Relaxed structures: MgGeO3

Shear strain was applied to MgGeO3 between [010] and [100]. The strain is the decrease of the right angle between them, in hundredths of a radian. Indices refer to the conventional cell of the ordered crystal (Cm). Only the atoms relaxed in the strained cells.

MgGeO3 (Cm), +1.5% shear strain between [010] and [100], relaxed in PBE (VASP):
10
Lattice="3.0056 0.0227 -0.0001 -0.0108 -1.4498 -5.8847 -1.455 6.3348 -0.0063" pbc="T T T"
O 1.534 3.133 -5.125
Ge -0.004 0.046 -4.738
O 1.504 -0.937 -4.39
Ge 0.029 3.217 -3.97
O 0.02 1.354 -3.494
O 1.523 3.436 -2.695
Mg 1.518 1.436 -1.782
O 0.03 5.909 -1.532
Mg 1.541 4.879 -1.238
O 0.004 2.065 -0.491

MgGeO3 (Cm), +3% shear strain between [010] and [100], relaxed in PBE (VASP):
10
Lattice="3.0056 0.0453 -0.0001 -0.0218 -1.4498 -5.8847 -1.4074 6.3236 -0.0063" pbc="T T T"
O 1.564 3.144 -5.125
Ge -0.008 0.048 -4.738
O 1.503 -0.925 -4.391
Ge 0.058 3.217 -3.97
O 0.04 1.355 -3.494
O 1.543 3.447 -2.694
Mg 1.531 1.446 -1.782
O 0.063 5.908 -1.532
Mg 1.582 4.889 -1.238
O 0.007 2.066 -0.491

MgGeO3 (Cm), +4.5% shear strain between [010] and [100], relaxed in PBE (VASP):
10
Lattice="3.0056 0.0678 -0.0001 -0.0327 -1.4498 -5.8847 -1.3599 6.3123 -0.0062" pbc="T T T"
O 1.595 3.155 -5.125
Ge -0.011 0.049 -4.739
O 1.505 -0.912 -4.393
Ge 0.086 3.217 -3.969
O 0.059 1.355 -3.494
O 1.563 3.458 -2.694
Mg 1.545 1.456 -1.781
O 0.093 5.907 -1.53
Mg 1.619 4.898 -1.237
O 0.011 2.068 -0.492
